Relaxed structures: Pb3Se2Te

Films of Pb3Se2Te with (11-20) faces were cut to different thicknesses. Each has the bulk's composition, and bare surfaces. Indices refer to the conventional cell of the ordered crystal (P-3m1). On the cubic axes of the simpler crystal in which Se and Te aren't told apart, (11-20) is of the type {110}. The in-plane lattice was held at the bulk's, and all atoms relaxed.

Pb3Se2Te (P-3m1), relaxed in r2SCAN:
{"group": "P-3m1", "cell": {"a": 4.453, "c": 10.895}, "sites": [["Pb", "1a", 0, 0, 0], ["Pb", "2d", "1/3", "2/3", 0.6809], ["Se", "2d", "1/3", "2/3", 0.16], ["Te", "1b", 0, 0, 0.5]]}

The (11-20) surface of Pb3Se2Te (P-3m1), 4.4 Å film, relaxed in r2SCAN:
12
Lattice="10.8962 0 0 0 7.712 0 0 0 15.1974" pbc="T T F"
Te 5.448 3.856 6.46
Pb 0 3.856 6.56
Pb 3.557 1.167 6.665
Pb 7.34 6.545 6.665
Se 9.142 1.32 6.84
Se 1.754 6.392 6.84
Se 1.754 2.536 8.358
Se 9.142 5.176 8.358
Pb 7.34 2.689 8.533
Pb 3.557 5.023 8.533
Pb 0 0 8.638
Te 5.448 0 8.737

The (11-20) surface of Pb3Se2Te (P-3m1), 4.4 Å film, relaxed in PBEsol:
12
Lattice="10.7562 0 0 0 7.6121 0 0 0 15.1974" pbc="T T F"
Te 5.378 3.806 6.388
Pb 0 3.806 6.616
Pb 3.52 1.17 6.735
Pb 7.236 6.442 6.735
Se 9.026 1.291 6.761
Se 1.73 6.321 6.761
Se 1.73 2.515 8.436
Se 9.026 5.097 8.436
Pb 7.236 2.636 8.463
Pb 3.52 4.976 8.463
Pb 0 0 8.581
Te 5.378 0 8.809

The (11-20) surface of Pb3Se2Te (P-3m1), 6.6 Å film, relaxed in r2SCAN:
18
Lattice="10.8962 0 0 0 7.712 0 0 0 17.3949" pbc="T T F"
Te 5.448 3.856 6.367
Pb 3.36 1.07 6.581
Se 9.12 1.311 6.622
Se 1.776 6.401 6.622
Pb 7.536 6.642 6.581
Pb 0 3.856 6.709
Pb 0 0 8.697
Te 5.448 0 8.697
Se 1.757 2.551 8.697
Pb 7.186 2.696 8.697
Pb 3.71 5.016 8.697
Se 9.139 5.161 8.697
Pb 0 3.856 10.686
Pb 3.36 1.07 10.814
Se 9.12 1.311 10.773
Se 1.776 6.401 10.773
Pb 7.536 6.642 10.814
Te 5.448 3.856 11.028

The (11-20) surface of Pb3Se2Te (P-3m1), 6.6 Å film, relaxed in PBEsol:
18
Lattice="10.7562 0 0 0 7.6121 0 0 0 17.3949" pbc="T T F"
Te 5.378 3.806 6.427
Pb 3.391 1.187 6.596
Pb 7.365 6.425 6.596
Se 8.999 1.302 6.661
Pb 0 3.806 6.686
Se 1.757 6.31 6.661
Pb 0 0 8.697
Te 5.378 0 8.697
Se 1.75 2.522 8.697
Pb 7.207 2.587 8.697
Pb 3.55 5.025 8.697
Se 9.006 5.09 8.697
Se 8.999 1.302 10.734
Pb 0 3.806 10.709
Se 1.757 6.31 10.734
Pb 3.391 1.187 10.799
Pb 7.365 6.425 10.799
Te 5.378 3.806 10.968

The (11-20) surface of Pb3Se2Te (P-3m1), 8.8 Å film, relaxed in r2SCAN:
24
Lattice="10.8962 0 0 0 7.712 0 0 0 19.5923" pbc="T T F"
Te 5.448 3.856 6.269
Pb 3.467 1.22 6.537
Pb 7.429 6.492 6.537
Se 9.173 1.291 6.595
Pb 0 3.856 6.591
Se 1.724 6.421 6.595
Pb 7.339 2.634 8.35
Pb 3.558 5.078 8.35
Se 1.781 2.546 8.416
Se 9.115 5.167 8.416
Pb 0 0 8.484
Te 5.448 0 8.514
Pb 0 3.856 11.108
Te 5.448 3.856 11.078
Pb 3.558 1.222 11.242
Se 9.115 1.311 11.176
Se 1.781 6.402 11.176
Pb 7.339 6.49 11.242
Pb 0 0 13.002
Se 1.724 2.565 12.997
Se 9.173 5.147 12.997
Pb 7.429 2.636 13.056
Pb 3.467 5.076 13.056
Te 5.448 0 13.323
